Relaxed structures: HfZrSnSe6

In HfZrSnSe6, every Sn atom was replaced by Si, V, Ge or Nb. Each began in the structure of HfZrSnSe6, and the atoms and the lattice relaxed within its symmetry.

HfZrNbSe6 (P3m1), unstable to distortion according to a learned potential, relaxed in PBEsol (GPAW):
{"group": "P3m1", "cell": {"a": 4.357, "c": 11.997}, "sites": [["Hf", "1a", 0, 0, 0.0063], ["Nb", "1b", "1/3", "2/3", 0.3334], ["Se", "1a", 0, 0, 0.2505], ["Se", "1a", 0, 0, 0.7579], ["Se", "1b", "1/3", "2/3", 0.1014], ["Se", "1b", "1/3", "2/3", 0.5628], ["Se", "1c", "2/3", "1/3", 0.4156], ["Se", "1c", "2/3", "1/3", 0.9116], ["Zr", "1c", "2/3", "1/3", 0.6604]]}
